Relaxed structures: Sr2Pt6BSb

In Sr2Pt6BSb, one B atom in 4 was replaced by Al or Ga. All runs used one cell of 40 atoms, in which the atoms and the lattice relaxed.

Sr2Pt6BSb (R-3m), relaxed in r2SCAN:
{"group": "R-3m", "cell": {"a": 5.883, "c": 19.344}, "sites": [["B", "3a", 0, 0, 0], ["Pt", "18h", 0.0164, 0.5082, 0.2754], ["Sb", "3b", 0, 0, 0.5], ["Sr", "6c", 0, 0, 0.2181]]}

Sr2Pt6BSb (R-3m), relaxed in PBEsol:
{"group": "R-3m", "cell": {"a": 5.838, "c": 19.27}, "sites": [["B", "3a", 0, 0, 0], ["Pt", "18h", 0.0171, 0.5085, 0.2757], ["Sb", "3b", 0, 0, 0.5], ["Sr", "6c", 0, 0, 0.2184]]}

Sr2Pt6BSb (R-3m), relaxed in HSE06:
{"group": "R-3m", "cell": {"a": 5.873, "c": 19.294}, "sites": [["B", "3a", 0, 0, 0], ["Pt", "18h", 0.0154, 0.5077, 0.275], ["Sb", "3b", 0, 0, 0.5], ["Sr", "6c", 0, 0, 0.2192]]}

Sr2Pt6BSb (R-3m), relaxed in HSE12:
{"group": "R-3m", "cell": {"a": 5.865, "c": 19.274}, "sites": [["B", "3a", 0, 0, 0], ["Pt", "18h", 0.0149, 0.5075, 0.2747], ["Sb", "3b", 0, 0, 0.5], ["Sr", "6c", 0, 0, 0.2194]]}

Al substituting for B in Sr2Pt6BSb (R-3m), 1 in 4, relaxed in r2SCAN:
{"group": "R-3m", "cell": {"a": 12.178, "c": 18.764}, "sites": [["Al", "3a", 0, 0, 0], ["B", "9e", 0, 0.5, 0], ["Pt", "18h", 0.0778, 0.1557, 0.3905], ["Pt", "18h", 0.1078, 0.2157, 0.958], ["Pt", "36i", 0.0021, 0.2411, 0.2714], ["Sb", "3b", 0, 0, 0.5], ["Sb", "9d", 0, 0.5, 0.5], ["Sr", "6c", 0, 0, 0.21], ["Sr", "18h", 0.0026, 0.5013, 0.2213]]}

Al substituting for B in Sr2Pt6BSb (R-3m), 1 in 4, relaxed in PBEsol:
{"group": "R-3m", "cell": {"a": 12.088, "c": 18.705}, "sites": [["Al", "3a", 0, 0, 0], ["B", "9e", 0, 0.5, 0], ["Pt", "18h", 0.0779, 0.1558, 0.3904], ["Pt", "18h", 0.108, 0.2159, 0.9581], ["Pt", "36i", 0.0017, 0.241, 0.2718], ["Sb", "3b", 0, 0, 0.5], ["Sb", "9d", 0, 0.5, 0.5], ["Sr", "6c", 0, 0, 0.2105], ["Sr", "18h", 0.0026, 0.5013, 0.2215]]}

Al substituting for B in Sr2Pt6BSb (R-3m), 1 in 4, relaxed in HSE06:
{"group": "R-3m", "cell": {"a": 12.166, "c": 18.792}, "sites": [["Al", "3a", 0, 0, 0], ["B", "9e", 0, 0.5, 0], ["Pt", "18h", 0.0785, 0.1569, 0.3915], ["Pt", "18h", 0.1083, 0.2166, 0.9589], ["Pt", "36i", 0.0054, 0.2499, 0.2699], ["Sb", "3b", 0, 0, 0.5], ["Sb", "9d", 0, 0.5, 0.5], ["Sr", "6c", 0, 0, 0.228], ["Sr", "18h", 0.0011, 0.5005, 0.2208]]}

Ga substituting for B in Sr2Pt6BSb (R-3m), 1 in 4, relaxed in r2SCAN:
40
Lattice="6.1763 -3.5562 6.0787 6.1681 3.4679 -6.1203 -0.0722 7.1102 6.1479" pbc="T T T"
Ga 6.239 3.404 -6.006
Sr 6.144 3.495 -2.164
Pt 3.175 3.565 -1.189
Pt 4.589 6.03 -1.193
Pt 4.76 0.83 -1.055
Pt 9.045 3.434 -1.113
Pt 7.772 6.024 -1.121
Pt 7.638 0.95 -1.024
Pt 10.419 1.012 -0.82
Pt 2.039 1.092 -0.803
Pt 6.15 8.221 -0.776
B 9.259 5.009 0.257
B 6.259 0.179 0.478
Pt 6.062 2.19 0.925
Pt 4.438 4.518 1.105
Pt 7.443 4.452 1.096
Sr 9.188 1.77 1.895
Sr 3.134 1.682 1.994
Sr 6.129 7.084 2.086
Sb 0.092 3.459 3.061
Sb 5.886 3.713 3.098
Sb 9.199 8.725 3.087
Sb 3.136 8.774 3.089
Sr 6.228 0.06 3.969
Sr 9.135 5.142 4.023
Sr 3.098 5.253 4.044
Pt 4.425 2.411 4.859
Pt 6.177 5.551 4.941
Pt 7.023 2.98 5.38
B 8.831 1.963 5.49
Pt 6.242 -1.277 6.822
Pt 10.296 5.829 6.842
Pt 2.039 5.847 6.85
Pt 7.762 0.952 7.093
Pt 9.112 3.412 7.111
Pt 4.937 1.133 7.229
Pt 3.199 3.416 7.306
Pt 4.741 5.92 7.302
Pt 7.58 5.877 7.265
Sr 6.183 3.493 8.728

Ga substituting for B in Sr2Pt6BSb (R-3m), 1 in 4, relaxed in PBEsol:
40
Lattice="6.1352 -3.5177 6.0464 6.1328 3.4308 -6.0933 -0.0741 7.0483 6.1264" pbc="T T T"
Ga 6.204 3.375 -5.884
Sr 6.099 3.467 -2.064
Pt 3.146 3.534 -1.177
Pt 4.548 5.995 -1.181
Pt 8.991 3.406 -1.095
Pt 7.726 5.989 -1.099
Pt 4.711 0.807 -1.036
Pt 7.6 0.923 -1.016
Pt 10.36 1.004 -0.823
Pt 2.008 1.084 -0.81
Pt 6.107 8.166 -0.781
B 9.226 4.937 0.3
B 6.235 0.139 0.449
Pt 6.026 2.134 0.94
Pt 7.388 4.399 1.076
Pt 4.434 4.467 1.084
Sr 9.154 1.752 1.859
Sr 3.097 1.654 1.971
Sr 6.102 7.032 2.063
Sb 0.079 3.425 3.045
Sb 5.863 3.661 3.084
Sb 3.126 8.709 3.077
Sb 9.125 8.661 3.072
Sr 6.186 0.096 3.922
Sr 9.053 5.091 3.987
Sr 3.079 5.211 3.978
Pt 4.356 2.414 4.822
Pt 6.113 5.503 4.907
B 8.735 1.972 5.437
Pt 6.916 2.971 5.44
Pt 6.2 -1.22 6.75
Pt 2.048 5.784 6.778
Pt 10.212 5.764 6.78
Pt 7.76 0.93 7.058
Pt 9.082 3.365 7.067
Pt 4.981 1.205 7.172
Pt 7.526 5.755 7.212
Pt 3.198 3.395 7.265
Pt 4.705 5.85 7.263
Sr 6.141 3.484 8.794

Ga substituting for B in Sr2Pt6BSb (R-3m), 1 in 4, relaxed in HSE06:
40
Lattice="6.1345 -3.6153 6.0941 6.1272 3.4999 -6.1517 -0.0952 7.1226 6.1255" pbc="T T T"
Sr 6.126 3.492 -2.176
Pt 3.182 3.542 -1.19
Pt 4.583 6.028 -1.219
Pt 7.671 6.055 -1.187
Pt 4.726 0.838 -1.072
Pt 7.591 0.948 -1.051
Pt 9.054 3.422 -1.132
Pt 10.334 0.991 -0.841
Pt 2.021 1.09 -0.807
Pt 6.086 8.258 -0.824
B 9.145 5.14 0.047
Ga 6.091 10.557 0.025
B 6.218 0.167 0.4
Pt 6.044 2.184 0.919
Pt 7.48 4.45 1.104
Pt 4.419 4.516 1.081
Sr 9.098 1.705 1.924
Sr 3.107 1.723 1.993
Sr 6.064 7.072 2.053
Sb 0.035 3.491 3.039
Sb 9.127 8.738 3.042
Sb 5.876 3.726 3.065
Sb 3.067 8.779 3.06
Sr 6.174 0.012 4.026
Sr 9.076 5.159 4.049
Sr 3.051 5.265 4.049
Pt 4.456 2.47 4.877
Pt 6.11 5.506 4.954
Pt 7.077 2.933 5.283
B 8.848 1.847 5.602
Pt 6.167 -1.352 6.854
Pt 10.215 5.823 6.86
Pt 1.975 5.871 6.873
Pt 7.612 0.936 7.101
Pt 9.042 3.396 7.115
Pt 4.71 0.955 7.215
Pt 3.086 3.411 7.296
Pt 7.504 5.915 7.266
Pt 4.667 5.992 7.298
Sr 6.082 3.444 8.507

Ga substituting for B in Sr2Pt6BSb (R-3m), 1 in 4, relaxed in HSE12:
40
Lattice="6.1289 -3.6232 6.0857 6.1204 3.4924 -6.1509 -0.1079 7.1181 6.118" pbc="T T T"
Sr 6.115 3.484 -2.166
Pt 3.176 3.533 -1.196
Pt 4.571 6.022 -1.226
Pt 7.658 6.047 -1.199
Pt 4.719 0.827 -1.082
Pt 7.583 0.942 -1.067
Pt 9.044 3.413 -1.147
Pt 10.321 0.98 -0.852
Pt 2.017 1.086 -0.809
Pt 6.072 8.249 -0.83
B 9.129 5.131 0.027
Ga 6.069 10.547 0.003
B 6.22 0.151 0.369
Pt 6.036 2.161 0.925
Pt 7.475 4.433 1.098
Pt 4.412 4.502 1.073
Sr 9.082 1.691 1.919
Sr 3.094 1.726 1.992
Sr 6.043 7.055 2.045
Sb 0.022 3.492 3.036
Sb 9.108 8.724 3.026
Sb 5.868 3.716 3.055
Sb 3.05 8.768 3.054
Sr 6.161 0.003 4.03
Sr 9.059 5.154 4.047
Sr 3.038 5.262 4.044
Pt 4.457 2.482 4.883
Pt 6.092 5.477 4.955
Pt 7.092 2.907 5.25
B 8.856 1.814 5.629
Pt 6.151 -1.368 6.853
Pt 10.198 5.813 6.856
Pt 1.956 5.869 6.866
Pt 7.585 0.926 7.099
Pt 9.025 3.386 7.111
Pt 4.679 0.934 7.211
Pt 3.056 3.401 7.29
Pt 7.488 5.911 7.26
Pt 4.645 6.008 7.293
Sr 6.059 3.437 8.449
